Relaxed structures: FePt4Ni3

Films of FePt4Ni3 with (100) faces were cut to different thicknesses. Each has the bulk's composition, and bare surfaces. Indices refer to the conventional cell of the ordered crystal (I4/mmm). On the tetragonal axes of the simpler crystal in which Fe and Ni aren't told apart, (100) is of the type {110}. The in-plane lattice was held at the bulk's, and all atoms relaxed.

FePt4Ni3 (I4/mmm), spin-polarized, relaxed in r2SCAN:
{"group": "I4/mmm", "cell": {"a": 3.84, "c": 14.44}, "sites": [["Fe", "2a", 0, 0, 0], ["Ni", "2b", 0, 0, 0.5], ["Ni", "4e", 0, 0, 0.2515], ["Pt", "8g", 0, 0.5, 0.1248]]}

FePt4Ni3 (I4/mmm), spin-polarized, relaxed in PBEsol:
{"group": "I4/mmm", "cell": {"a": 3.801, "c": 14.401}, "sites": [["Fe", "2a", 0, 0, 0], ["Ni", "2b", 0, 0, 0.5], ["Ni", "4e", 0, 0, 0.2517], ["Pt", "8g", 0, 0.5, 0.1247]]}

The (100) surface of FePt4Ni3 (I4/mmm), 3.8 Å film, spin-polarized, relaxed in r2SCAN:
16
Lattice="14.4406 0 0 0 3.84 0 0 0 14.9006" pbc="T T F"
Pt 1.834 0 6.543
Pt 5.415 0 6.497
Pt 9.026 0 6.497
Pt 12.606 0 6.543
Ni 3.626 1.92 6.531
Ni 10.814 1.92 6.531
Ni 0 1.92 6.636
Fe 7.22 1.92 6.555
Fe 0 0 8.345
Ni 7.22 0 8.265
Ni 3.594 0 8.37
Ni 10.847 0 8.37
Pt 1.805 1.92 8.403
Pt 5.386 1.92 8.357
Pt 9.055 1.92 8.357
Pt 12.635 1.92 8.403

The (100) surface of FePt4Ni3 (I4/mmm), 3.8 Å film, spin-polarized, relaxed in PBEsol:
16
Lattice="14.4009 0 0 0 3.8013 0 0 0 14.9006" pbc="T T F"
Pt 1.825 0 6.493
Pt 5.41 0 6.544
Pt 8.991 0 6.544
Pt 12.576 0 6.493
Ni 0 1.901 6.586
Ni 3.615 1.901 6.614
Ni 10.786 1.901 6.614
Fe 7.2 1.901 6.664
Fe 0 0 8.236
Ni 3.586 0 8.287
Ni 7.2 0 8.315
Ni 10.815 0 8.287
Pt 1.791 1.901 8.357
Pt 5.375 1.901 8.407
Pt 9.026 1.901 8.407
Pt 12.61 1.901 8.357

The (100) surface of FePt4Ni3 (I4/mmm), 5.7 Å film, spin-polarized, relaxed in r2SCAN:
24
Lattice="14.4406 0 0 0 3.84 0 0 0 16.8013" pbc="T T F"
Pt 1.83 0 6.534
Pt 5.454 0 6.502
Pt 8.986 0 6.502
Pt 12.61 0 6.534
Fe 7.22 1.92 6.463
Ni 0 1.92 6.591
Ni 3.625 1.92 6.572
Ni 10.815 1.92 6.572
Fe 0 0 8.401
Ni 3.644 0 8.401
Ni 7.22 0 8.401
Ni 10.797 0 8.401
Pt 1.836 1.92 8.401
Pt 5.446 1.92 8.401
Pt 8.995 1.92 8.401
Pt 12.605 1.92 8.401
Ni 0 1.92 10.21
Ni 3.625 1.92 10.23
Ni 10.815 1.92 10.23
Pt 1.83 0 10.267
Pt 5.454 0 10.299
Pt 8.986 0 10.299
Pt 12.61 0 10.267
Fe 7.22 1.92 10.338

The (100) surface of FePt4Ni3 (I4/mmm), 5.7 Å film, spin-polarized, relaxed in PBEsol:
24
Lattice="14.4009 0 0 0 3.8013 0 0 0 16.8013" pbc="T T F"
Pt 5.408 0 6.529
Pt 8.993 0 6.529
Fe 7.2 1.901 6.516
Pt 1.816 0 6.554
Pt 12.585 0 6.554
Ni 0 1.901 6.623
Ni 3.612 1.901 6.604
Ni 10.789 1.901 6.604
Fe 0 0 8.401
Ni 3.632 0 8.401
Ni 7.2 0 8.401
Ni 10.769 0 8.401
Pt 1.822 1.901 8.401
Pt 5.43 1.901 8.401
Pt 8.97 1.901 8.401
Pt 12.579 1.901 8.401
Pt 1.816 0 10.248
Pt 12.585 0 10.248
Ni 0 1.901 10.178
Ni 3.612 1.901 10.198
Ni 10.789 1.901 10.198
Pt 5.408 0 10.272
Pt 8.993 0 10.272
Fe 7.2 1.901 10.285

The (100) surface of FePt4Ni3 (I4/mmm), 7.6 Å film, spin-polarized, relaxed in r2SCAN:
32
Lattice="14.4406 0 0 0 3.84 0 0 0 18.7019" pbc="T T F"
Pt 1.852 0 6.511
Pt 5.424 0 6.5
Pt 9.017 0 6.5
Pt 12.589 0 6.511
Fe 7.22 1.92 6.486
Ni 0 1.92 6.558
Ni 3.616 1.92 6.568
Ni 10.824 1.92 6.568
Fe 0 0 8.264
Ni 3.633 0 8.389
Ni 7.22 0 8.368
Ni 10.807 0 8.389
Pt 1.801 1.92 8.406
Pt 5.429 1.92 8.384
Pt 9.012 1.92 8.384
Pt 12.639 1.92 8.406
Pt 1.792 0 10.318
Pt 5.419 0 10.296
Pt 9.022 0 10.296
Pt 12.649 0 10.318
Ni 0 1.92 10.334
Ni 3.587 1.92 10.313
Ni 10.854 1.92 10.313
Fe 7.22 1.92 10.437
Ni 3.604 0 12.134
Ni 7.22 0 12.144
Ni 10.837 0 12.134
Fe 0 0 12.216
Pt 1.797 1.92 12.201
Pt 5.368 1.92 12.191
Pt 9.072 1.92 12.191
Pt 12.644 1.92 12.201

The (100) surface of FePt4Ni3 (I4/mmm), 7.6 Å film, spin-polarized, relaxed in PBEsol:
32
Lattice="14.4009 0 0 0 3.8013 0 0 0 18.7019" pbc="T T F"
Pt 1.867 0 6.529
Pt 12.534 0 6.529
Pt 5.403 0 6.551
Pt 8.998 0 6.551
Ni 0 1.901 6.59
Ni 3.628 1.901 6.631
Fe 7.2 1.901 6.562
Ni 10.773 1.901 6.631
Fe 0 0 8.265
Ni 3.63 0 8.416
Ni 7.2 0 8.399
Ni 10.771 0 8.416
Pt 1.802 1.901 8.389
Pt 5.44 1.901 8.435
Pt 8.961 1.901 8.435
Pt 12.599 1.901 8.389
Pt 1.761 0 10.267
Pt 5.399 0 10.313
Pt 9.002 0 10.313
Pt 12.64 0 10.267
Ni 0 1.901 10.303
Ni 3.571 1.901 10.286
Ni 10.83 1.901 10.286
Fe 7.2 1.901 10.437
Fe 0 0 12.14
Ni 3.573 0 12.07
Ni 7.2 0 12.112
Ni 10.828 0 12.07
Pt 1.797 1.901 12.15
Pt 5.334 1.901 12.172
Pt 9.067 1.901 12.172
Pt 12.604 1.901 12.15

The (100) surface of FePt4Ni3 (I4/mmm), 9.5 Å film, spin-polarized, relaxed in r2SCAN:
40
Lattice="14.4406 0 0 0 3.84 0 0 0 20.6025" pbc="T T F"
Pt 1.834 0 6.507
Pt 5.45 0 6.481
Pt 8.99 0 6.481
Pt 12.607 0 6.507
Fe 7.22 1.92 6.459
Ni 0 1.92 6.579
Ni 3.613 1.92 6.587
Ni 10.827 1.92 6.587
Fe 0 0 8.339
Ni 3.632 0 8.359
Ni 7.22 0 8.361
Ni 10.808 0 8.359
Pt 1.818 1.92 8.388
Pt 5.44 1.92 8.392
Pt 9.001 1.92 8.392
Pt 12.623 1.92 8.388
Pt 1.798 0 10.301
Pt 5.408 0 10.301
Pt 9.033 0 10.301
Pt 12.643 0 10.301
Ni 0 1.92 10.301
Ni 3.599 1.92 10.301
Fe 7.22 1.92 10.301
Ni 10.841 1.92 10.301
Ni 3.632 0 12.243
Ni 7.22 0 12.242
Ni 10.808 0 12.243
Pt 1.818 1.92 12.215
Pt 5.44 1.92 12.211
Pt 9.001 1.92 12.211
Pt 12.623 1.92 12.215
Fe 0 0 12.264
Ni 0 1.92 14.023
Ni 3.613 1.92 14.016
Ni 10.827 1.92 14.016
Pt 1.834 0 14.095
Pt 5.45 0 14.121
Pt 8.99 0 14.121
Pt 12.607 0 14.095
Fe 7.22 1.92 14.144

The (100) surface of FePt4Ni3 (I4/mmm), 9.5 Å film, spin-polarized, relaxed in PBEsol:
40
Lattice="14.4009 0 0 0 3.8013 0 0 0 20.6025" pbc="T T F"
Pt 1.836 0 6.546
Pt 5.401 0 6.527
Pt 9 0 6.527
Pt 12.565 0 6.546
Fe 7.2 1.901 6.54
Ni 0 1.901 6.623
Ni 3.605 1.901 6.623
Ni 10.796 1.901 6.623
Fe 0 0 8.329
Ni 3.624 0 8.411
Ni 7.2 0 8.383
Ni 10.777 0 8.411
Pt 1.805 1.901 8.414
Pt 5.421 1.901 8.409
Pt 8.98 1.901 8.409
Pt 12.596 1.901 8.414
Pt 1.781 0 10.301
Pt 5.406 0 10.301
Pt 8.995 0 10.301
Pt 12.62 0 10.301
Ni 0 1.901 10.301
Ni 3.578 1.901 10.301
Fe 7.2 1.901 10.301
Ni 10.823 1.901 10.301
Ni 3.624 0 12.191
Ni 7.2 0 12.22
Ni 10.777 0 12.191
Pt 1.805 1.901 12.188
Pt 5.421 1.901 12.193
Pt 8.98 1.901 12.193
Pt 12.596 1.901 12.188
Fe 0 0 12.274
Ni 0 1.901 13.979
Ni 3.605 1.901 13.979
Ni 10.796 1.901 13.979
Pt 1.836 0 14.056
Pt 5.401 0 14.075
Pt 9 0 14.075
Pt 12.565 0 14.056
Fe 7.2 1.901 14.063
